BaGe2P2 (R-3m)

This crystal was derived from SrGe2P2 (R-3m) by replacing Sr by Ba.

Method
Structure relaxed by rev-vdW-DF2 in the program VASP.

Computing times, on virtual CPUs of a shared Intel Xeon server
Method | k-points | One run
rev-vdW-DF2 (VASP) | 12×12×12 | 1.8 min on 16 CPUs
r2SCAN+rVV10 (VASP) | 12×12×12 | 6.8 min on 4 CPUs
One run is the wall time to compute the 5-atom cell from scratch, at fixed geometry with those k-points, plus any analysis of its bands, orbitals and charges, which differs between methods.

The formation energy's elemental references include orthorhombic P.

Structure
data_BaGe2P2
_symmetry_space_group_name_H-M 'R-3m'
_symmetry_Int_Tables_number 166
_cell_length_a 3.953
_cell_length_b 3.953
_cell_length_c 26.247
_cell_angle_alpha 90
_cell_angle_beta 90
_cell_angle_gamma 120
loop_
_atom_site_label
_atom_site_fract_x
_atom_site_fract_y
_atom_site_fract_z
P1 0 0 0.4166
Ge1 0 0 0.2063
Ba1 0 0 0

Properties
Method | Formation energy (eV/atom) | Volume per atom (Å³)
rev-vdW-DF2 | −0.436 | 23.68

It has no band gap in rev-vdW-DF2.